Crystal record: YTiHfIr2 (I-4m2)

YTiHfIr2 was derived from YTiNbIr2 (I-4m2) by replacing Nb by Hf.

The geometry is from r2SCAN (our DFT code, 500 eV cutoff) under symmetry constraints. Values from PBEsol (our DFT code) follow a separate relaxation.

Computing times, on virtual CPUs of a shared AMD EPYC server
Method | k-points | One run
r2SCAN (our DFT code) | 8×8×8 | 55 s on 1 CPU
PBEsol (our DFT code) | 8×8×8 | 40 s on 1 CPU
r2SCAN+D3(BJ)-ATM (our DFT code) | 8×8×8 | 45 s on 1 CPU
MS-B86bl (VASP) | 8×8×8 | not given
HSE06 (our DFT code) | 7×7×7 | 61 s on 4 CPUs
HSE12 (our DFT code) | 7×7×7 | 84 s on 4 CPUs
One run is the wall time to compute the 5-atom cell from scratch, at fixed geometry with those k-points, plus any analysis of its bands, orbitals and charges, which differs between methods.

The plasma energy is the unscreened one, from the bands' slopes on the Fermi surface, which was sampled on a fine grid of its own, and not on the k-mesh. It is not the plasmon's energy, which is shifted by transitions between bands. Among metals that have been measured, Drude fits to optical data mostly come within 10% of such values for simple and noble metals. They are up to about 40% lower for transition metals and their compounds, and lower still for strongly correlated ones. The mean over directions is a root mean square. Spin-orbit coupling can matter with Hf and Ir: in tests on metals with 5d elements, it lowered the plasma energy by 5% typically and 17% at most. The resistivity is only the part that phonons cause in a perfect, ordered crystal, by the Boltzmann equation with harmonic phonons and no thermal expansion. In tests, half of 74 compounds measured 1.1 to 2 times r2SCAN's value, or 1.2 to 2.1 times PBEsol's, in part from their defects. A quarter measured more, carbides often several times as much, and a few about a third less than was computed. Spin-orbit coupling is left out, and can matter with Hf or Ir: in tests with Ta, W, Re, Ir and Pt, leaving it out put the resistivity 4 to 36% low. The mean over directions is the inverse of the mean conductivity, and is near a polycrystal's value.

data_YTiHfIr2
_symmetry_space_group_name_H-M 'I-4m2'
_symmetry_Int_Tables_number 119
_cell_length_a 4.332
_cell_length_b 4.332
_cell_length_c 10.903
_cell_angle_alpha 90
_cell_angle_beta 90
_cell_angle_gamma 90
loop_
_atom_site_label
_atom_site_fract_x
_atom_site_fract_y
_atom_site_fract_z
Ti1 0.5 0 0.25
Y1 0 0 0
Hf1 0 0.5 0.25
Ir1 0 0 0.3833

At 0 K, r2SCAN finds no imaginary vibration in a supercell of 135 atoms.

Formation energy (eV/atom): r2SCAN gives −0.884, PBEsol gives −0.747
Volume per atom (Å³): r2SCAN gives 20.46, PBEsol gives 20.03
Resistivity from phonons at 300 K (mean over directions), in μΩ cm: r2SCAN gives 55.6, PBEsol gives 54.1
Drude plasma energy (mean over directions), in eV: r2SCAN gives 3.03, PBEsol gives 3.02

It has no band gap in r2SCAN. It has none in HSE06 or HSE12 either.